Relaxed structures: PtSb2

One point defect at a time was put into PtSb2: Sb-on-Pt antisite; Sb interstitial. The perfect cell has 48 atoms. Its lattice was held, and the atoms relaxed.

A neutral Sb-on-Pt antisite in PtSb2 (Pa-3), 48-atom cell, relaxed in r2SCAN:
{"group": "R-3", "cell": {"a": 18.395, "c": 11.265}, "sites": [["Pt", "9d", 0, 0.5, 0.5], ["Pt", "18f", 0.0006, 0.2529, 0.4993], ["Pt", "18f", 0.0834, 0.9159, 0.1637], ["Sb", "3b", 0, 0, 0.5], ["Sb", "6c", 0, 0, 0.1248], ["Sb", "18f", 0.0005, 0.5001, 0.8747], ["Sb", "18f", 0.0009, 0.8656, 0.3665], ["Sb", "18f", 0.0017, 0.625, 0.6254], ["Sb", "18f", 0.0411, 0.8331, 0.7081], ["Sb", "18f", 0.0422, 0.2087, 0.9579]]}

A neutral Sb-on-Pt antisite in PtSb2 (Pa-3), 48-atom cell, relaxed in PBE:
{"group": "R-3", "cell": {"a": 18.534, "c": 11.35}, "sites": [["Pt", "9d", 0, 0.5, 0.5], ["Pt", "18f", 0.0006, 0.253, 0.4991], ["Pt", "18f", 0.0835, 0.916, 0.1636], ["Sb", "3b", 0, 0, 0.5], ["Sb", "6c", 0, 0, 0.1253], ["Sb", "18f", 0.0005, 0.5001, 0.8743], ["Sb", "18f", 0.0012, 0.8655, 0.3666], ["Sb", "18f", 0.0014, 0.6247, 0.6254], ["Sb", "18f", 0.0409, 0.8327, 0.7083], ["Sb", "18f", 0.0424, 0.2085, 0.9575]]}

A neutral Sb interstitial in PtSb2 (Pa-3), 48-atom cell, relaxed in r2SCAN:
49
Lattice="6.5036 6.5036 6.5036 -6.5036 6.5036 -6.5036 -6.5036 6.5036 6.5036" pbc="T T T"
Pt -6.441 6.528 -6.423
Sb -4.206 8.828 -4.063
Sb -5.692 5.722 -4.006
Pt -3.232 6.517 -3.22
Pt -6.621 9.739 -3.224
Sb -2.421 4.099 -2.409
Sb -4.046 7.352 -0.804
Sb -5.686 10.572 -0.817
Pt -3.234 3.319 0.041
Pt -6.438 6.554 -0.027
Pt -0.087 6.555 -0.05
Pt -9.729 9.818 -0.004
Pt -6.519 13.012 0.022
Pt -3.265 9.727 0.073
Sb -0.806 2.47 0.826
Sb -2.476 5.735 0.836
Sb -7.304 8.97 0.831
Sb -0.818 8.971 0.841
Sb -8.91 12.213 0.852
Sb -2.382 12.174 0.855
Sb 0.508 5.619 2.319
Sb 2.322 9.258 2.361
Sb -4.085 8.944 2.461
Sb -5.69 12.22 2.45
Sb -4.01 15.464 2.469
Pt -3.253 13.026 3.245
Pt -3.259 6.537 3.281
Pt -6.479 9.815 3.26
Pt -0.059 9.812 3.302
Pt -6.409 16.206 3.256
Sb 3.396 6.972 3.479
Sb -2.481 10.591 4.041
Sb -7.325 13.845 4.036
Sb -2.466 4.115 4.097
Sb -0.807 7.353 4.099
Sb -0.839 13.837 4.07
Sb -6.974 7.409 4.18
Sb -8.642 17.026 4.35
Sb -4.151 13.93 5.638
Sb -4.013 7.319 5.737
Sb -5.708 10.624 5.677
Sb 0.818 10.586 5.724
Sb -5.655 17.11 5.709
Sb 2.386 7.403 6.014
Pt -3.278 9.749 6.458
Sb -2.334 12.207 6.849
Sb -0.828 8.946 7.348
Pt -3.543 11.293 8.858
Sb 0.829 12.174 8.916

A neutral Sb interstitial in PtSb2 (Pa-3), 48-atom cell, relaxed in PBE:
49
Lattice="6.5528 6.5528 6.5528 -6.5528 6.5528 -6.5528 -6.5528 6.5528 6.5528" pbc="T T T"
Pt -6.487 6.579 -6.466
Sb -4.267 8.852 -4.142
Sb -5.734 5.759 -4.034
Pt -6.66 9.823 -3.25
Pt -3.256 6.561 -3.241
Sb -2.437 4.125 -2.424
Sb -4.085 7.414 -0.816
Sb -5.724 10.657 -0.825
Pt -0.086 6.607 -0.054
Pt -3.261 3.346 0.037
Pt -6.491 6.603 -0.016
Pt -9.794 9.894 -0.008
Pt -6.57 13.11 0.022
Pt -3.292 9.801 0.077
Sb -0.817 2.487 0.833
Sb -2.493 5.777 0.842
Sb -7.36 9.036 0.841
Sb -0.826 9.038 0.849
Sb -8.971 12.3 0.866
Sb -2.389 12.26 0.871
Sb 0.519 5.671 2.333
Sb -5.705 5.704 2.423
Sb 2.329 9.332 2.367
Sb -4.127 9.004 2.475
Sb -5.728 12.313 2.467
Sb -4.035 15.58 2.483
Pt -3.281 6.588 3.302
Pt -6.532 9.892 3.283
Pt -0.068 9.886 3.329
Pt -3.275 13.126 3.274
Pt -6.448 16.33 3.281
Sb 3.415 7.023 3.495
Sb -2.472 4.157 4.129
Sb -0.82 7.418 4.14
Sb -2.502 10.671 4.069
Sb -7.389 13.957 4.068
Sb -0.848 13.951 4.111
Sb -7.02 7.463 4.212
Sb -8.682 17.17 4.411
Sb -5.75 10.709 5.716
Sb -4.198 14.053 5.667
Sb -4.043 7.376 5.775
Sb 0.822 10.669 5.766
Sb -5.687 17.247 5.752
Sb 2.404 7.456 6.065
Pt -3.302 9.825 6.506
Sb -2.371 12.304 6.902
Sb -0.838 9.012 7.409
Pt -3.566 11.331 8.947
